Relaxed structures: Hf3N4

In Hf3N4, every N atom was replaced by P or As. Each began in the structure of Hf3N4, and the atoms and the lattice relaxed within its symmetry.

Hf3N4 (I-43d), relaxed in MS1 (VASP):
{"group": "I-43d", "cell": {"a": 6.675}, "sites": [["Hf", "12b", 0, 0.25, 0.875], ["N", "16c", 0.0658, 0.4342, 0.5658]]}

Hf3P4 (I-43d), relaxed in r2SCAN (our DFT code):
{"group": "I-43d", "cell": {"a": 7.828}, "sites": [["Hf", "12b", 0, 0.25, 0.875], ["P", "16c", 0.0777, 0.4223, 0.5777]]}

Hf3P4 (I-43d), relaxed in PBEsol (our DFT code):
{"group": "I-43d", "cell": {"a": 7.743}, "sites": [["Hf", "12b", 0, 0.25, 0.875], ["P", "16c", 0.0794, 0.4206, 0.5794]]}

Hf3P4 (I-43d), relaxed in MS1 (VASP):
{"group": "I-43d", "cell": {"a": 7.792}, "sites": [["Hf", "12b", 0, 0.25, 0.875], ["P", "16c", 0.0793, 0.4207, 0.5793]]}

Hf3As4 (I-43d), relaxed in MS1 (VASP):
{"group": "I-43d", "cell": {"a": 8.049}, "sites": [["As", "16c", 0.0787, 0.4213, 0.5787], ["Hf", "12b", 0, 0.25, 0.875]]}
